Relaxed structures: Bi3SbSe3

In Bi3SbSe3, every Se atom was replaced by S or Te. Each began in the structure of Bi3SbSe3, and the atoms and the lattice relaxed within its symmetry.

Bi3SbSe3 (P21/m), relaxed in PBEsol (VASP):
{"group": "P2_1/m", "cell": {"a": 8.589, "b": 4.246, "c": 12.028, "beta": 92.06}, "sites": [["Bi", "2e", 0.1046, 0.25, 0.8549], ["Bi", "2e", 0.3336, 0.75, 0.6193], ["Bi", "2e", 0.3745, 0.75, 0.1481], ["Sb", "2e", 0.3713, 0.75, 0.8781], ["Se", "2e", 0.1007, 0.25, 0.6268], ["Se", "2e", 0.1309, 0.25, 0.1198], ["Se", "2e", 0.4258, 0.75, 0.3775]]}

Bi3SbSe3 (P21/m), relaxed in r2SCAN (VASP):
{"group": "P2_1/m", "cell": {"a": 8.951, "b": 4.258, "c": 12.286, "beta": 91.87}, "sites": [["Bi", "2e", 0.0946, 0.75, 0.1451], ["Bi", "2e", 0.3556, 0.25, 0.3747], ["Bi", "2e", 0.3894, 0.25, 0.8471], ["Sb", "2e", 0.3812, 0.25, 0.1196], ["Se", "2e", 0.1115, 0.75, 0.8742], ["Se", "2e", 0.129, 0.75, 0.366], ["Se", "2e", 0.4113, 0.25, 0.6198]]}

Bi3SbS3 (P21/m), relaxed in PBEsol (VASP):
{"group": "P2_1/m", "cell": {"a": 8.537, "b": 4.138, "c": 11.831, "beta": 92.83}, "sites": [["Bi", "2e", 0.0979, 0.75, 0.142], ["Bi", "2e", 0.3485, 0.25, 0.3786], ["Bi", "2e", 0.3703, 0.25, 0.8398], ["S", "2e", 0.1131, 0.75, 0.8788], ["S", "2e", 0.128, 0.75, 0.3615], ["S", "2e", 0.422, 0.25, 0.6167], ["Sb", "2e", 0.3832, 0.25, 0.1141]]}

Bi3SbTe3 (P21/m), relaxed in PBEsol (VASP):
{"group": "P2_1/m", "cell": {"a": 8.845, "b": 4.405, "c": 12.559, "beta": 93.1}, "sites": [["Bi", "2e", 0.1175, 0.25, 0.8543], ["Bi", "2e", 0.3385, 0.75, 0.6249], ["Bi", "2e", 0.383, 0.75, 0.1372], ["Sb", "2e", 0.3683, 0.75, 0.8735], ["Te", "2e", 0.0902, 0.25, 0.6182], ["Te", "2e", 0.1335, 0.25, 0.1173], ["Te", "2e", 0.4082, 0.75, 0.3739]]}

Bi3SbTe3 (P21/m), relaxed in r2SCAN (VASP):
{"group": "P2_1/m", "cell": {"a": 9.175, "b": 4.447, "c": 12.936, "beta": 94.3}, "sites": [["Bi", "2e", 0.1378, 0.25, 0.8527], ["Bi", "2e", 0.3341, 0.75, 0.6317], ["Bi", "2e", 0.3648, 0.75, 0.1462], ["Sb", "2e", 0.3638, 0.75, 0.8686], ["Te", "2e", 0.0955, 0.25, 0.6238], ["Te", "2e", 0.142, 0.25, 0.1168], ["Te", "2e", 0.4159, 0.75, 0.3708]]}

Bi3SbTe3 (P21/m), held on the lattice of Bi3SbSe3, relaxed in HSE06 (VASP):
{"group": "P2_1/m", "cell": {"a": 9.002, "b": 4.232, "c": 12.268, "beta": 92.08}, "sites": [["Bi", "2e", 0.0971, 0.75, 0.1486], ["Bi", "2e", 0.3814, 0.25, 0.3718], ["Bi", "2e", 0.4085, 0.25, 0.8623], ["Sb", "2e", 0.3636, 0.25, 0.1183], ["Te", "2e", 0.132, 0.75, 0.8729], ["Te", "2e", 0.1324, 0.75, 0.3851], ["Te", "2e", 0.3618, 0.25, 0.621]]}

Bi3SbTe3 (P21/m), held on the lattice of Bi3SbSe3, relaxed in PBEsol (VASP):
{"group": "P2_1/m", "cell": {"a": 8.589, "b": 4.246, "c": 12.03, "beta": 92.04}, "sites": [["Bi", "2e", 0.1038, 0.25, 0.8429], ["Bi", "2e", 0.3798, 0.75, 0.6231], ["Bi", "2e", 0.3982, 0.75, 0.1317], ["Sb", "2e", 0.3574, 0.75, 0.8753], ["Te", "2e", 0.1169, 0.25, 0.5995], ["Te", "2e", 0.137, 0.25, 0.1189], ["Te", "2e", 0.3496, 0.75, 0.3731]]}

Bi3SbTe3 (P21/m), held on the lattice of Bi3SbSe3, relaxed in r2SCAN (VASP):
{"group": "P2_1/m", "cell": {"a": 8.942, "b": 4.259, "c": 12.288, "beta": 91.83}, "sites": [["Bi", "2e", 0.1028, 0.75, 0.1475], ["Bi", "2e", 0.3802, 0.25, 0.3733], ["Bi", "2e", 0.4027, 0.25, 0.864], ["Sb", "2e", 0.3653, 0.25, 0.1203], ["Te", "2e", 0.1281, 0.75, 0.3856], ["Te", "2e", 0.1312, 0.75, 0.8717], ["Te", "2e", 0.3591, 0.25, 0.6219]]}
